Relaxed structures: Au2O3

Films of Au2O3 with (010) faces were cut to different thicknesses. Each has the bulk's composition, and bare surfaces. The in-plane lattice was held at the bulk's, and all atoms relaxed.

Au2O3 (Fdd2), relaxed in PBEsol (GPAW):
{"group": "Fdd2", "cell": {"a": 10.572, "b": 12.93, "c": 3.923}, "sites": [["Au", "16b", 0.1167, 0.204, 0.4956], ["O", "8a", 0, 0, 0.5672], ["O", "16b", 0.0168, 0.3324, 0.6243]]}

The (010) surface of Au2O3 (Fdd2), 6.4 Å film, relaxed in PBEsol (GPAW):
10
Lattice="3.9223 0 0 -1.9612 5.286 0 0 0 18.3168" pbc="T T F"
O 1.394 2.685 6.547
Au 2.841 1.428 7.041
O 0.264 0.003 7.309
Au 1.012 3.889 8.053
O -0.385 2.568 8.719
O 0.596 5.211 9.598
Au 0.031 1.246 10.263
O 1.245 2.646 11.008
Au -0.1 4.071 11.276
O 0.414 0.042 11.769

The (010) surface of Au2O3 (Fdd2), 9.6 Å film, relaxed in PBEsol (GPAW):
15
Lattice="3.9223 0 0 -1.9612 5.286 0 0 0 21.5237" pbc="T T F"
O 1.319 2.663 6.523
Au 2.751 1.383 7.02
O -1.76 5.282 7.382
Au 0.965 3.842 8.058
O -0.437 2.504 8.687
O 0.627 5.119 9.686
Au 0.106 1.232 10.185
O 1.374 2.643 10.762
Au 0.106 4.054 11.339
O 0.627 0.167 11.837
O -0.437 2.782 12.836
Au 0.965 1.444 13.466
O 2.163 0.004 14.141
Au -1.171 3.903 14.504
O 1.319 2.623 15.001

The (010) surface of Au2O3 (Fdd2), 12.8 Å film, relaxed in PBEsol (GPAW):
20
Lattice="3.9223 0 0 -1.9612 5.286 0 0 0 24.7305" pbc="T T F"
O 1.273 2.682 6.507
Au 2.706 1.403 7.006
O 0.159 0.019 7.378
Au 0.924 3.861 8.043
O -0.478 2.527 8.676
O 0.593 5.13 9.675
Au 0.075 1.254 10.166
O 1.351 2.647 10.77
Au 0.1 4.073 11.341
O 0.609 0.192 11.813
O -0.371 2.835 12.917
Au 1.081 1.43 13.39
O 2.332 0.004 13.961
Au -0.906 3.897 14.565
O 1.574 2.487 15.055
O -1.459 5.17 16.055
Au 1.904 1.218 16.688
O -0.821 2.663 17.353
Au 1.726 4.046 17.725
O 2.253 0.039 18.224
